Relaxed structures: Ir

In pure Ir, one Ir atom in 27 was replaced by Fe or Cu. All runs used one cell of 27 atoms, in which the atoms and the lattice relaxed.

Fe substituting for Ir in Ir (Fm-3m), 1 in 27, spin-polarized, relaxed in PBEsol (VASP):
{"group": "Fm-3m", "cell": {"a": 11.471}, "sites": [["Fe", "4a", 0, 0, 0], ["Ir", "24e", 0, 0, 0.3331], ["Ir", "32f", 0.167, 0.167, 0.333], ["Ir", "48h", 0, 0.1653, 0.1653]]}

Cu substituting for Ir in Ir (Fm-3m), 1 in 27, relaxed in PBEsol (VASP):
{"group": "Fm-3m", "cell": {"a": 11.481}, "sites": [["Cu", "4a", 0, 0, 0], ["Ir", "24e", 0, 0, 0.3324], ["Ir", "32f", 0.167, 0.167, 0.333], ["Ir", "48h", 0, 0.1667, 0.1667]]}

Cu substituting for Ir in Ir (Fm-3m), 1 in 27, relaxed in rSCAN (VASP):
{"group": "Fm-3m", "cell": {"a": 11.541}, "sites": [["Cu", "4a", 0, 0, 0], ["Ir", "24e", 0, 0, 0.3322], ["Ir", "32f", 0.1669, 0.1669, 0.3331], ["Ir", "48h", 0, 0.1667, 0.1667]]}
